Computed properties of LaLu2AlO6 (Pmn21)

The starting structure is that of LaLuO3 (Pnma), with half of the La replaced by Al in one ordered arrangement.

Structure relaxed by r2SCAN in the program VASP. Also run on that structure: the hybrid HSE06 (VASP). Relaxed separately: PBEsol (VASP) and the machine-learned potential MACE-MPA-0.

Computing times, on virtual CPUs of a shared Intel Xeon server
Method | k-points | One run
r2SCAN (VASP) | 4×6×6 | not given
r2SCAN (GPAW) | 4×6×6 | 59 min on 8 CPUs
PBEsol (VASP) | 4×6×6 | not given
r2SCAN+D4 (VASP) | 4×6×6 | not given
HSE06 (VASP) | 2×3×3 | not given
MACE-MPA-0 | n/a | under 1 s on 1 CPU
One run is the wall time to compute the 20-atom cell from scratch, at fixed geometry with those k-points, plus any analysis of its bands, orbitals and charges, which differs between methods.

data_LaLu2AlO6
_symmetry_space_group_name_H-M 'Pmn21'
_symmetry_Int_Tables_number 31
_cell_length_a 8.495
_cell_length_b 5.591
_cell_length_c 5.568
_cell_angle_alpha 90
_cell_angle_beta 90
_cell_angle_gamma 90
loop_
_atom_site_label
_atom_site_fract_x
_atom_site_fract_y
_atom_site_fract_z
O1 0.3455 0.094 0.648
O2 0.1998 0.4145 0.3329
O3 0 0.8214 0.6679
O4 0 0.3982 0.9265
Al1 0 0.7352 0.9817
La1 0 0.2112 0.4755
Lu1 0.2532 0.7444 0.4934

La has 3 O at 2.19 to 2.43 Å; Lu has 6 O at 2.10 to 2.40 Å; Al has 4 O at 1.81 to 1.91 Å.

Property | Method and value
Band gap (eV) | r2SCAN gives 4.18, HSE06 gives 5.21, PBEsol gives 3.49
Formation energy (eV/atom) | r2SCAN gives −3.501, PBEsol gives −3.267, MACE-MPA-0 gives −3.412
Volume per atom (Å³) | r2SCAN gives 13.22, PBEsol gives 13.05, MACE-MPA-0 gives 13.33
Bulk modulus (GPa) | MACE-MPA-0 gives 123
Harmonic-mean electron mass (m_e) | r2SCAN gives 0.462
Harmonic-mean hole mass (m_e) | r2SCAN gives 1.47

In r2SCAN the gap is direct; the valence edge is mainly O p.

At 0 K, MACE-MPA-0 finds no imaginary vibration in a supercell of 80 atoms.